Crystal record: ZrRhSi (Pnma)

This crystal was built from ZrPtSi (Pnma) by replacing Pt by Rh.

Method
Structure relaxed by r2SCAN in the program VASP. Relaxed separately: the machine-learned potential PET-OMAD-S.

Computing times, on virtual CPUs of a shared Intel Xeon server
Method | k-points | One run
r2SCAN (VASP) | 5×8×4 | not given
HLE17 (VASP) | 5×8×4 | not given
SCAN (VASP) | 5×8×4 | not given
PET-OMAD-S | n/a | under 1 s on 1 CPU
PBEsol+DMFT (w2dynamics) | 10×6×6 | 10 min on 8 CPUs
One run is the wall time to compute the 12-atom cell from scratch, at fixed geometry with those k-points, plus any analysis of its bands, orbitals and charges, which differs between methods. DMFT's k-points and times are for primitive cells, which can have fewer atoms, and one run covers its bands and all the iterations of its loop.

The thermal expansion is from quasi-harmonic theory to first order, for the perfect crystal. Against 74 measured crystals, r2SCAN's mean coefficient was typically 10% off, and one time in ten 30% or more. PBEsol's was no worse, at 9% and 21%. The phonons were computed in supercells, with k-meshes of their own and a smearing of 0.3 eV. The learned potential's expansion is only a rough guide: typically 10% off PBEsol's, and at times a third or more. A metal's electrons add a small part, which the learned potential leaves out. The heat capacity is that of harmonic phonons and any free electrons at the static lattice, with the work of expansion. Against 65 measured crystals, the heat capacity in r2SCAN or PBEsol was typically 1.5% off, and one time in ten 5% or more.

Structure
data_ZrRhSi
_symmetry_space_group_name_H-M 'Pnma'
_symmetry_Int_Tables_number 62
_cell_length_a 6.575
_cell_length_b 3.93
_cell_length_c 7.433
_cell_angle_alpha 90
_cell_angle_beta 90
_cell_angle_gamma 90
loop_
_atom_site_label
_atom_site_fract_x
_atom_site_fract_y
_atom_site_fract_z
Si1 0.2759 0.25 0.1141
Zr1 0.0178 0.25 0.8133
Rh1 0.1472 0.25 0.433

Stability
At 0 K, r2SCAN finds no imaginary vibration at the zone centre.

Properties
Formation energy (eV/atom): r2SCAN gives −1.164, PET-OMAD-S gives −1.167
Volume per atom (Å³): r2SCAN gives 16.01, PET-OMAD-S gives 15.68
Mean linear thermal expansion coefficient at 300 K (10⁻⁶/K): r2SCAN gives 7.59, PET-OMAD-S gives 8.32
Heat capacity at constant pressure at 300 K (J/(K·mol of atoms)): r2SCAN gives 23.3, PET-OMAD-S gives 22.9

It has no band gap in r2SCAN, and the states at the Fermi level are mainly Zr d and Rh d. Dynamical mean-field theory (PBEsol+DMFT in w2dynamics; U = 4.5 eV and J = 0.67 eV on Rh d) describes the paramagnet at 600 K. Such results depend on U and J. The paramagnet is a Fermi liquid. It has a mass enhancement of 1.0 and no large unscreened d moment.